Relaxed structures: Y4AgZn

One point defect at a time was put into Y4AgZn: Y-on-Zn antisite; Y vacancy (next to 4 Zn). The perfect cell has 24 atoms. Its lattice was held, and the atoms relaxed.

A neutral Y-on-Zn antisite in Y4AgZn (P4/mmm), 24-atom cell, relaxed in r2SCAN:
24
Lattice="0 7.1534 0 -7.1534 0 0 3.5767 3.5767 12.6648" pbc="T T T"
Y -5.348 1.767 1.745
Y -1.793 1.784 1.786
Y -5.365 5.365 1.789
Y -1.801 5.374 1.95
Y -3.547 3.563 4.524
Y -0.014 3.585 4.459
Y 0.009 7.12 4.523
Y -3.562 7.135 4.56
Zn -1.757 5.329 6.14
Zn -1.704 1.825 6.358
Zn 1.747 5.277 6.355
Y 1.64 9.085 6.859
Y -3.439 7.01 8.104
Y -3.396 3.747 8.19
Y -0.174 6.968 8.191
Y -0.223 3.797 8.268
Y 1.832 8.894 10.511
Y 1.773 5.339 10.773
Y -1.767 8.953 10.771
Y -1.806 5.378 10.989
Ag 0.114 7.262 12.592
Ag 3.471 7.256 12.644
Ag 0.116 10.608 12.56
Ag 3.465 10.61 12.592

A neutral Y-on-Zn antisite in Y4AgZn (P4/mmm), 24-atom cell, relaxed in PBEsol:
24
Lattice="0 7.0475 0 -7.0475 0 0 3.5237 3.5237 12.3407" pbc="T T T"
Y -5.277 1.748 1.73
Y -1.768 1.756 1.799
Y -5.284 5.287 1.8
Y -1.771 5.291 1.957
Y -0.018 3.536 4.33
Y -3.501 3.524 4.37
Y -3.51 7.028 4.401
Y -0.005 7.02 4.373
Zn -1.744 5.261 5.98
Zn -1.716 1.785 6.18
Zn 1.737 5.23 6.18
Y 1.677 8.898 6.587
Y -3.381 6.9 7.945
Y -3.353 3.684 8
Y -0.19 3.709 8.044
Y -0.163 6.874 7.995
Y 1.78 8.785 10.224
Y 1.758 5.277 10.484
Y -1.758 8.81 10.483
Y -1.771 5.291 10.677
Ag 0.117 7.161 12.288
Ag 3.408 7.159 12.318
Ag 0.119 10.448 12.265
Ag 3.405 10.45 12.286

A neutral Y vacancy (next to 4 Zn) in Y4AgZn (P4/mmm), 24-atom cell, relaxed in r2SCAN:
23
Lattice="0 7.1534 0 -7.1534 0 0 3.5767 3.5767 12.6648" pbc="T T T"
Ag -7.108 3.673 0.025
Ag -3.656 7.067 0.023
Ag -7.129 7.097 0.075
Ag -3.678 3.706 0.167
Y -1.847 1.836 1.74
Y -5.361 1.829 1.838
Y -1.836 5.359 1.902
Y -5.381 5.371 2.051
Y -3.591 3.581 4.49
Y -0.033 3.388 4.685
Y -3.474 7.184 4.69
Zn 1.715 5.392 6.117
Zn -1.741 5.309 6.261
Zn -5.299 8.918 6.354
Zn -1.87 1.835 6.488
Y -0.005 7.143 7.868
Y -3.621 3.628 8.077
Y 0.015 3.597 8.127
Y -3.602 7.106 8.126
Y -1.801 8.942 10.752
Y 1.757 8.935 10.836
Y -1.792 5.387 10.864
Y 1.76 5.383 10.902

A neutral Y vacancy (next to 4 Zn) in Y4AgZn (P4/mmm), 24-atom cell, relaxed in PBEsol:
23
Lattice="0 7.0475 0 -7.0475 0 0 3.5237 3.5237 12.3407" pbc="T T T"
Ag 0.011 3.711 0.088
Ag -3.566 6.863 0.092
Ag 0.002 6.921 0.061
Ag -3.576 3.774 0.153
Y -5.251 1.809 1.717
Y -1.83 1.811 1.681
Y -5.315 5.304 2.147
Y -1.784 5.295 2.086
Y -3.541 3.566 4.449
Y -0.023 3.052 4.475
Y -3.503 7.135 4.54
Zn 1.435 5.375 5.724
Zn -1.462 5.351 5.759
Zn -5.213 8.779 6.348
Zn -1.856 8.795 6.386
Y -0.008 7.018 7.803
Y -3.543 3.586 7.91
Y -0.006 3.588 7.889
Y -3.539 6.945 7.935
Y -1.779 8.817 10.401
Y 1.746 8.812 10.44
Y -1.765 5.302 10.616
Y 1.737 5.3 10.623
